Mg3Zn5Ge4 (P-43m)

This crystal was built from Mg2Ge (Fm-3m) by replacing 62.5% of the Mg by Zn in an ordered pattern.

Method
Structure relaxed by r2SCAN in our DFT code. Relaxed separately: the hybrid HSE06 (our DFT code), the machine-learned potential PET-OMAD-S and WC (GPAW).

Computing times, on virtual CPUs of a shared AMD EPYC server
Method | k-points | One run
r2SCAN (our DFT code) | 5×5×5 | 31 s on 1 CPU
WC (GPAW) | 5×5×5 | not given
r2SCAN+D3(BJ)-ATM (our DFT code) | 5×5×5 | 22 s on 1 CPU
r2SCAN-L (VASP) | 5×5×5 | not given
N12-SX (VASP) | 3×3×3 | not given
HSE06 (our DFT code) | 5×5×5 | 65 s on 6 CPUs
PET-OMAD-S | n/a | under 1 s on 1 CPU
One run is the wall time to compute the 12-atom cell from scratch, at fixed geometry with those k-points, plus any analysis of its bands, orbitals and charges, which differs between methods.

HSE06 tends to make a metal's bands too wide and its moments too large, so a GGA is often nearer to measurement. The density of states is a broadened average over interpolated bands, and can be 20% or more from the value at the Fermi level itself.

Structure
The crystal is cubic (P-43m). Its primitive cell in POSCAR format:
Mg3Zn5Ge4
1.0
0 0 -6.0923
0 -6.0923 0
-6.0923 0 0
Zn Mg Ge
5 3 4
Direct
0.75 0.75 0.75
0.75 0.25 0.25
0.25 0.75 0.25
0.25 0.25 0.75
0.25 0.75 0.75
0.25 0.25 0.25
0.75 0.25 0.75
0.75 0.75 0.25
0.0056 0.9944 0.9944
0.0056 0.5056 0.5056
0.4944 0.9944 0.5056
0.4944 0.5056 0.9944

Stability
At 0 K, r2SCAN finds no imaginary vibration at the zone centre, though local-orbital LDA in the program SIESTA finds a vibration that is very soft or unstable.

Properties
Formation energy (eV/atom): r2SCAN gives −0.090, HSE06 gives −0.087, PET-OMAD-S gives −0.061, WC gives −0.058
Volume per atom (Å³): r2SCAN gives 18.84, HSE06 gives 19.28, PET-OMAD-S gives 18.69, WC gives 18.80
Bulk modulus (GPa): HSE06 gives 62
Density of states within 0.4 eV of E_F (states/eV per atom): r2SCAN gives 0.12, HSE06 gives 0.10, WC gives 0.16

It has no band gap in r2SCAN, and the states at the Fermi level are mainly Ge p and Zn s. It has none in HSE06 either.